Crystal record: LiAuCo2O4 (C2/m)

LiAuCo2O4 was built from LiAgCo2O4 (C2/m; itself made from LiCoO2 by substitution) by replacing Ag by Au.

VASP relaxed the cell in PBEsol, with PBE PAW potentials (Li_sv, O, Co, Au), a 520 eV cutoff, Gaussian smearing of 0.1 eV. That geometry also served for r2SCAN (VASP).

Computing times, on virtual CPUs of a shared server
Method | k-points | One run
PBEsol (VASP) | 14×14×8 | 3 min on 12 CPUs
r2SCAN (VASP) | 14×14×8 | 17 min on 16 CPUs
One run is the wall time to compute the 8-atom cell from scratch, at fixed geometry with those k-points, plus any analysis of its bands, orbitals and charges, which differs between methods.

The cell's proportions changed by 75% as it relaxed. The properties listed below are for a state with no moment on Co. In PBEsol, the conduction edge lies off the points of symmetry and was only roughly located, which at times puts the electron mass 10% or more off.

Monoclinic, C2/m (No. 12), with a = 11.762 Å, b = 2.865 Å, c = 4.918 Å, β = 98.2°
Li 2a (0, 0, 0)
O 4i (0.3286, 0, 0.440), 4i (0.1660, 0, 0.052)
Co 4i (0.7482, 0, 0.243)
Au 2d (0, 1/2, 1/2)

Co has 6 O at 1.88 to 1.91 Å.

Property | PBEsol | r2SCAN
Band gap (eV) | 0.38 | 0.99
Formation energy (eV/atom) | −1.107 | n/a
Volume per atom (Å³) | 10.25 | n/a
Harmonic-mean electron mass (m_e) | 0.611 | n/a
Harmonic-mean hole mass (m_e) | 0.65 | n/a

In PBEsol the gap is indirect; the valence edge is mainly Co d and Au d. Local-orbital RPBE in the program SIESTA disagrees on the volume per atom, giving 11.03 Å³. The machine-learned potential MACE-MPA-0 has no result, as it relaxes the parent to another structure.